Relaxed structures: CsO

Films of CsO with (010) faces were cut to different thicknesses. Each has the bulk's composition, and bare surfaces. The in-plane lattice was held at the bulk's, and all atoms relaxed.

CsO (Immm), relaxed in PBEsol (Quantum ESPRESSO):
{"group": "Immm", "cell": {"a": 4.262, "b": 6.354, "c": 7.428}, "sites": [["Cs", "4i", 0, 0, 0.2548], ["O", "4g", 0, 0.3826, 0]]}

The (010) surface of CsO (Immm), 6.4 Å film, relaxed in r2SCAN (VASP):
8
Lattice="7.5579 0 0 0 4.3305 0 0 0 17.6726" pbc="T T F"
O 0 0 6.682
Cs 1.798 2.165 7.173
Cs 5.76 2.165 7.173
O 0 0 8.192
O 3.779 2.165 9.481
Cs 1.981 0 10.5
Cs 5.577 0 10.5
O 3.779 2.165 10.99

The (010) surface of CsO (Immm), 6.4 Å film, relaxed in PBEsol (Quantum ESPRESSO):
8
Lattice="7.4278 0 0 0 4.2618 0 0 0 17.6726" pbc="T T F"
O 0 0 6.711
Cs 1.759 2.131 7.203
Cs 5.669 2.131 7.203
O 0 0 8.202
O 3.714 2.131 9.47
Cs 1.955 0 10.47
Cs 5.473 0 10.47
O 3.714 2.131 10.961

The (010) surface of CsO (Immm), 9.5 Å film, relaxed in r2SCAN (VASP):
12
Lattice="7.5579 0 0 0 4.3305 0 0 0 20.852" pbc="T T F"
O 0 0 6.558
Cs 1.793 2.165 7.153
Cs 5.765 2.165 7.153
O 0 0 8.066
O 3.779 2.165 9.668
Cs 1.924 0 10.426
Cs 5.634 0 10.426
O 3.779 2.165 11.184
O 0 0 12.786
Cs 1.793 2.165 13.699
Cs 5.765 2.165 13.699
O 0 0 14.294

The (010) surface of CsO (Immm), 9.5 Å film, relaxed in PBEsol (Quantum ESPRESSO):
12
Lattice="7.4278 0 0 0 4.2618 0 0 0 20.852" pbc="T T F"
O 0 0 6.62
Cs 1.754 2.131 7.211
Cs 5.674 2.131 7.211
O 0 0 8.11
O 3.714 2.131 9.678
Cs 1.898 0 10.426
Cs 5.529 0 10.426
O 3.714 2.131 11.174
O 0 0 12.742
Cs 1.754 2.131 13.641
Cs 5.674 2.131 13.641
O 0 0 14.232

The (010) surface of CsO (Immm), 12.7 Å film, relaxed in r2SCAN (VASP):
16
Lattice="7.5579 0 0 0 4.3305 0 0 0 24.0313" pbc="T T F"
O 0 0 6.552
Cs 1.796 2.165 7.121
Cs 5.762 2.165 7.121
O 0 0 8.061
O 3.779 2.165 9.569
Cs 1.921 0 10.411
Cs 5.637 0 10.411
O 3.779 2.165 11.082
O 0 0 12.949
Cs 1.858 2.165 13.621
Cs 5.7 2.165 13.621
O 0 0 14.462
O 3.779 2.165 15.97
Cs 1.983 0 16.911
Cs 5.575 0 16.911
O 3.779 2.165 17.479

The (010) surface of CsO (Immm), 12.7 Å film, relaxed in PBEsol (Quantum ESPRESSO):
16
Lattice="7.4278 0 0 0 4.2618 0 0 0 24.0313" pbc="T T F"
O 0 0 6.644
Cs 1.757 2.131 7.209
Cs 5.671 2.131 7.209
O 0 0 8.134
O 3.714 2.131 9.609
Cs 1.896 0 10.44
Cs 5.532 0 10.44
O 3.714 2.131 11.103
O 0 0 12.929
Cs 1.818 2.131 13.591
Cs 5.61 2.131 13.591
O 0 0 14.422
O 3.714 2.131 15.897
Cs 1.957 0 16.822
Cs 5.471 0 16.822
O 3.714 2.131 17.387
